Crystal record: Lu3ScNb4Si4 (I4mm)

Lu3ScNb4Si4 was derived from ScNbSi (P4/nmm) by replacing 75% of the Sc by Lu in an ordered pattern.

We optimised the atoms and lattice with plane-wave r2SCAN in our DFT code, keeping the symmetry. We then ran the hybrid HSE06 (our DFT code) on the result. For comparison we relaxed it with PBEsol (our DFT code) and the machine-learned potential PET-MAD-S 1.6.

Computing times, on virtual CPUs of a shared AMD EPYC server
Method | k-points | One run
r2SCAN (our DFT code) | 6×6×6 | 1.7 min on 1 CPU
r2SCAN (GPAW) | 6×6×6 | not given
PBEsol (our DFT code) | 6×6×6 | 68 s on 1 CPU
r2SCAN-L (VASP) | 6×6×6 | not given
HSE06 (our DFT code) | 6×6×6 | 72 s on 8 CPUs
HSE03 (our DFT code) | 6×6×6 | 94 s on 8 CPUs
PET-MAD-S 1.6 | n/a | under 1 s on 1 CPU
One run is the wall time to compute the 12-atom cell from scratch, at fixed geometry with those k-points, plus any analysis of its bands, orbitals and charges, which differs between methods.

HSE06 tends to make a metal's bands too wide and its moments too large, so a GGA is often nearer to measurement. The density of states is a broadened average over interpolated bands, and can be 20% or more from the value at the Fermi level itself.

The crystal is tetragonal (I4mm). Its primitive cell in POSCAR format:
Lu3ScNb4Si4
1.0
-3.9457 3.9457 0
-3.9457 -3.9457 0
3.9457 0 7.488
Si Lu Sc Nb
4 3 1 4
Direct
0.1237 0.1237 0.7473
0.6237 0.6237 0.7473
0.3749 0.8749 0.2499
0.8767 0.3767 0.2534
0.9272 0.9272 0.3544
0.4272 0.4272 0.3544
0.5731 0.0731 0.6463
0.0754 0.5754 0.6507
0.9995 0.9996 0.9991
0.4996 0.4995 0.9991
0.9995 0.4995 0.9991
0.4996 0.9996 0.9991

Property | r2SCAN | HSE06 | PBEsol | PET-MAD-S 1.6
Formation energy (eV/atom) | −0.690 | n/a | −0.667 | −0.695
Volume per atom (Å³) | 19.43 | n/a | 18.90 | 19.32
Density of states within 0.4 eV of E_F (states/eV per atom) | 0.71 | 0.63 | 0.77 | n/a

It has no band gap in r2SCAN, and the states at the Fermi level are mainly Lu d and Nb d. It has none in HSE06 or HSE03 either.

At 0 K, PBEsol finds almost no stiffness against one strain.